Mg14ZnIn (Amm2)

Mg14ZnIn was modelled from Mg14ZnAl (Amm2) by replacing Al by In.

We optimised the atoms and lattice with plane-wave PBE in VASP, keeping the symmetry. For comparison we relaxed it with the machine-learned potential PET-OMat-S.

Computing times, on virtual CPUs of a shared server
Method | k-points | Work | Runs | Total CPU time
PBE (VASP) | 3×6×6 | 4 cells of 16 atoms, relaxed | 27 | 74 min
revTPSS (VASP) | 3×6×6 | 4 cells of 16 atoms, fixed geometry | 20 | 2.9 h
PET-OMat-S | n/a | 4 cells of 16 atoms, relaxed, some with phonons and elastic constants | 113 | 1 min
This crystal was computed as one of a series. A total includes any relaxation, mostly from another method's geometry, and further runs for band edges, spin states, other properties or references, whose cells and meshes can differ.

The density of states is a broadened average over interpolated bands, and can be 20% or more from the value at the Fermi level itself. The k-mesh alone can make changes of about 3% in the density of states, so its trend here is hardly resolved.

Property | PBE | PET-OMat-S
Formation energy (eV/atom) | −0.019 | −0.018
Volume per atom (Å³) | 22.30 | 22.25
Bulk modulus (GPa) | n/a | 34
Density of states within 0.4 eV of E_F (states/eV per atom) | 0.38 | n/a

It has no band gap in PBE. Local-orbital optB88-vdW in the program CP2K has no result, as it failed a test of convergence.

At 0 K, PET-OMat-S finds no imaginary vibration in a supercell of 64 atoms.

{"space_group": "Amm2 (No. 38)", "abc_angstrom": [10.183, 6.371, 10.997], "angles": [90, 90, 90], "sites": [["Mg", "2a", 0, 0, 0.1652], ["Mg", "2a", 0, 0, 0.6662], ["Mg", "4e", 0.5, 0.2491, 0.4145], ["Mg", "4d", 0, 0.2515, 0.4172], ["Mg", "8f", 0.2566, 0.2542, 0.0845], ["Mg", "4c", 0.2487, 0, 0.3336], ["Mg", "4c", 0.2545, 0, 0.8314], ["In", "2b", 0.5, 0, 0.1674], ["Zn", "2b", 0.5, 0, 0.6697]]}